Crystal record: CsTaOCl4 (C2)

The starting structure is a calculated one from the Open Quantum Materials Database.

The geometry is from r2SCAN (our DFT code, 500 eV cutoff) under symmetry constraints. Single-point runs followed with the hybrid HSE06 (our DFT code). Values from PBEsol (our DFT code) and the machine-learned potential SevenNet-0 follow a separate relaxation.

Computing times, on virtual CPUs of a shared AMD EPYC server
Method | k-points | One run
r2SCAN (our DFT code) | 7×7×4 | 80 s on 1 CPU
PBEsol (our DFT code) | 7×7×4 | 49 s on 1 CPU
r2SCAN+D3(BJ)-ATM (our DFT code) | 7×7×4 | 40 s on 1 CPU
TASK (GPAW) | 7×7×4 | not given
B3PW91 (VASP) | 4×4×2 | not given
HSE06 (our DFT code) | 4×4×2 | 52 s on 1 CPU
SevenNet-0 | n/a | under 1 s on 1 CPU
One run is the wall time to compute the 7-atom cell from scratch, at fixed geometry with those k-points, plus any analysis of its bands, orbitals and charges, which differs between methods.

The crystal is monoclinic (C2). Its primitive cell in POSCAR format:
CsTaOCl4
1.0
6.3109 -1.9801 -0.0604
6.3109 1.9801 -0.0604
-2.8356 0 7.6272
O Cl Cs Ta
1 4 1 1
Direct
0.0028 0.9972 0.5
0.6307 0.6424 0.3623
0.3576 0.3693 0.6377
0.6449 0.6514 0.7834
0.3486 0.3551 0.2166
0.9996 0.0004 0
0.5474 0.4526 0.5

Property | Method and value
Band gap (eV) | r2SCAN gives 3.48, HSE06 gives 4.35, PBEsol gives 3.06
Formation energy (eV/atom) | r2SCAN gives −2.144, PBEsol gives −1.938, SevenNet-0 gives −1.963
Volume per atom (Å³) | r2SCAN gives 27.13, PBEsol gives 26.89, SevenNet-0 gives 29.24
Mean static permittivity | r2SCAN gives 6.6, PBEsol gives 7.6
Bulk modulus (GPa) | PBEsol gives 11, SevenNet-0 gives 11
Mean electronic permittivity | r2SCAN gives 3.18, PBEsol gives 3.44
Shear modulus (GPa) | PBEsol gives 8, SevenNet-0 gives 6
Debye temperature from elasticity (K) | PBEsol gives 153, SevenNet-0 gives 134

In r2SCAN the gap is indirect; the valence edge is mainly Cl p and O p; the conduction edge is mainly Ta d.

At 0 K, r2SCAN finds no imaginary vibration at the zone centre, though SevenNet-0 finds a vibration that is very soft or unstable.